Relaxed structures: SnGeSe4

One point defect at a time was put into SnGeSe4: Ge vacancy; Sn-on-Se antisite (next to 3 Sn). The perfect cell has 24 atoms. Its lattice was held, and the atoms relaxed.

SnGeSe4 (P-3m1), relaxed in PBE+D3(BJ) (GPAW):
{"group": "P-3m1", "cell": {"a": 3.727, "c": 11.807}, "sites": [["Ge", "1b", 0, 0, 0.5], ["Se", "2d", "1/3", "2/3", 0.3751], ["Se", "2d", "1/3", "2/3", 0.8618], ["Sn", "1a", 0, 0, 0]]}

A neutral Sn-on-Se antisite (next to 3 Sn) in SnGeSe4 (P-3m1), 24-atom cell, relaxed in PBE+D3(BJ) (GPAW):
{"group": "P3m1", "cell": {"a": 7.454, "c": 11.807}, "sites": [["Ge", "1b", "1/3", "2/3", 0.5233], ["Ge", "3d", 0.3333, 0.1666, 0.4905], ["Se", "1a", 0, 0, 0.6156], ["Se", "1c", "2/3", "1/3", 0.3661], ["Se", "1c", "2/3", "1/3", 0.8603], ["Se", "3d", 0.0008, 0.5004, 0.141], ["Se", "3d", 0.1665, 0.333, 0.8592], ["Se", "3d", 0.1683, 0.3365, 0.36], ["Se", "3d", 0.5056, 0.0112, 0.6232], ["Sn", "1a", 0, 0, 0.2218], ["Sn", "1b", "1/3", "2/3", 0.9998], ["Sn", "3d", 0.3375, 0.1688, 0.9969]]}
